Relaxed structures: Ti4RhCo

One point defect at a time was put into Ti4RhCo: Co-on-Ti antisite (next to 4 Co, 1 Rh and 9 Ti); Rh-on-Co antisite; Rh vacancy. The perfect cell has 24 atoms. Its lattice was held, and the atoms relaxed.

Ti4RhCo (P4/mmm), spin-polarized, relaxed in PBEsol (our DFT code):
{"group": "P4/mmm", "cell": {"a": 2.995, "c": 9.573}, "sites": [["Co", "1a", 0, 0, 0], ["Rh", "1d", 0.5, 0.5, 0.5], ["Ti", "2g", 0, 0, 0.3342], ["Ti", "2h", 0.5, 0.5, 0.1522]]}

Ti4RhCo (P4/mmm), spin-polarized, relaxed in optPBE-vdW (VASP):
{"group": "P4/mmm", "cell": {"a": 3.03, "c": 9.731}, "sites": [["Co", "1a", 0, 0, 0], ["Rh", "1d", 0.5, 0.5, 0.5], ["Ti", "2g", 0, 0, 0.3339], ["Ti", "2h", 0.5, 0.5, 0.1521]]}

A neutral Co-on-Ti antisite (next to 4 Co, 1 Rh and 9 Ti) in Ti4RhCo (P4/mmm), 24-atom cell, spin-polarized, relaxed in PBEsol (our DFT code):
{"group": "I4mm", "cell": {"a": 5.99, "c": 19.146}, "sites": [["Co", "2a", 0, 0, 0.3403], ["Co", "8c", 0.2484, 0.2484, 0.7517], ["Rh", "2a", 0, 0, 0.5006], ["Rh", "2a", 0, 0, 0.9964], ["Rh", "4b", 0, 0.5, 0.4966], ["Ti", "2a", 0, 0, 0.1817], ["Ti", "2a", 0, 0, 0.6732], ["Ti", "2a", 0, 0, 0.8258], ["Ti", "4b", 0, 0.5, 0.1734], ["Ti", "4b", 0, 0.5, 0.3226], ["Ti", "8c", 0.2475, 0.2475, 0.0828], ["Ti", "8c", 0.2482, 0.2482, 0.4147]]}

A neutral Co-on-Ti antisite (next to 4 Co, 1 Rh and 9 Ti) in Ti4RhCo (P4/mmm), 24-atom cell, spin-polarized, relaxed in optPBE-vdW (VASP):
{"group": "I4mm", "cell": {"a": 6.061, "c": 19.462}, "sites": [["Co", "2a", 0, 0, 0.3416], ["Co", "8c", 0.2491, 0.2491, 0.7516], ["Rh", "2a", 0, 0, 0.5009], ["Rh", "2a", 0, 0, 0.9963], ["Rh", "4b", 0, 0.5, 0.4964], ["Ti", "2a", 0, 0, 0.181], ["Ti", "2a", 0, 0, 0.6734], ["Ti", "2a", 0, 0, 0.8256], ["Ti", "4b", 0, 0.5, 0.1734], ["Ti", "4b", 0, 0.5, 0.3224], ["Ti", "8c", 0.2476, 0.2476, 0.0829], ["Ti", "8c", 0.2485, 0.2485, 0.4147]]}

A neutral Co-on-Ti antisite (next to 4 Co, 1 Rh and 9 Ti) in Ti4RhCo (P4/mmm), 24-atom cell, spin-polarized, relaxed in r2SCAN (our DFT code) (doubtful):
{"group": "I4mm", "cell": {"a": 6.061, "c": 19.369}, "sites": [["Co", "2a", 0, 0, 0.3303], ["Co", "8c", 0.2462, 0.2462, 0.252], ["Rh", "2a", 0, 0, 0.5016], ["Rh", "2a", 0, 0, 0.9974], ["Rh", "4b", 0, 0.5, 0.4979], ["Ti", "2a", 0, 0, 0.177], ["Ti", "2a", 0, 0, 0.6746], ["Ti", "2a", 0, 0, 0.8263], ["Ti", "4b", 0, 0.5, 0.1742], ["Ti", "4b", 0, 0.5, 0.3247], ["Ti", "8c", 0.2469, 0.2469, 0.4159], ["Ti", "8c", 0.2486, 0.2486, 0.0819]]}

A neutral Rh-on-Co antisite in Ti4RhCo (P4/mmm), 24-atom cell, spin-polarized, relaxed in PBEsol (our DFT code):
{"group": "I4/mmm", "cell": {"a": 5.99, "c": 19.146}, "sites": [["Co", "2b", 0, 0, 0.5], ["Co", "4c", 0, 0.5, 0], ["Rh", "2a", 0, 0, 0], ["Rh", "8f", 0.25, 0.25, 0.25], ["Ti", "4e", 0, 0, 0.167], ["Ti", "4e", 0, 0, 0.3317], ["Ti", "8g", 0, 0.5, 0.1674], ["Ti", "16m", 0.2467, 0.2467, 0.4226]]}

A neutral Rh-on-Co antisite in Ti4RhCo (P4/mmm), 24-atom cell, spin-polarized, relaxed in optPBE-vdW (VASP):
{"group": "I4/mmm", "cell": {"a": 6.061, "c": 19.462}, "sites": [["Co", "2b", 0, 0, 0.5], ["Co", "4c", 0, 0.5, 0], ["Rh", "2a", 0, 0, 0], ["Rh", "8f", 0.25, 0.25, 0.25], ["Ti", "4e", 0, 0, 0.1669], ["Ti", "4e", 0, 0, 0.3317], ["Ti", "8g", 0, 0.5, 0.1673], ["Ti", "16m", 0.2466, 0.2466, 0.4226]]}

A neutral Rh-on-Co antisite in Ti4RhCo (P4/mmm), 24-atom cell, spin-polarized, relaxed in r2SCAN (our DFT code) (doubtful):
{"group": "I4/mmm", "cell": {"a": 6.061, "c": 19.369}, "sites": [["Co", "2b", 0, 0, 0.5], ["Co", "4c", 0, 0.5, 0], ["Rh", "2a", 0, 0, 0], ["Rh", "8f", 0.25, 0.25, 0.25], ["Ti", "4e", 0, 0, 0.1677], ["Ti", "4e", 0, 0, 0.331], ["Ti", "8g", 0, 0.5, 0.1681], ["Ti", "16m", 0.2471, 0.2471, 0.4225]]}

A neutral Rh vacancy in Ti4RhCo (P4/mmm), 24-atom cell, spin-polarized, relaxed in PBEsol (our DFT code):
{"group": "I4/mmm", "cell": {"a": 5.99, "c": 19.146}, "sites": [["Co", "8f", 0.25, 0.25, 0.25], ["Rh", "2a", 0, 0, 0], ["Rh", "4c", 0, 0.5, 0], ["Ti", "4e", 0, 0, 0.1705], ["Ti", "4e", 0, 0, 0.3218], ["Ti", "8g", 0, 0.5, 0.1731], ["Ti", "16m", 0.2447, 0.2447, 0.4188]]}

A neutral Rh vacancy in Ti4RhCo (P4/mmm), 24-atom cell, spin-polarized, relaxed in optPBE-vdW (VASP) (doubtful):
{"group": "I4/mmm", "cell": {"a": 6.061, "c": 19.462}, "sites": [["Co", "8f", 0.25, 0.25, 0.25], ["Rh", "2a", 0, 0, 0], ["Rh", "4c", 0, 0.5, 0], ["Ti", "4e", 0, 0, 0.1706], ["Ti", "4e", 0, 0, 0.3221], ["Ti", "8g", 0, 0.5, 0.1733], ["Ti", "16m", 0.2449, 0.2449, 0.4185]]}

A neutral Rh vacancy in Ti4RhCo (P4/mmm), 24-atom cell, spin-polarized, relaxed in r2SCAN (our DFT code) (doubtful):
{"group": "I4/mmm", "cell": {"a": 6.061, "c": 19.369}, "sites": [["Co", "8f", 0.25, 0.25, 0.25], ["Rh", "2a", 0, 0, 0], ["Rh", "4c", 0, 0.5, 0], ["Ti", "4e", 0, 0, 0.171], ["Ti", "4e", 0, 0, 0.3228], ["Ti", "8g", 0, 0.5, 0.173], ["Ti", "16m", 0.246, 0.246, 0.4193]]}
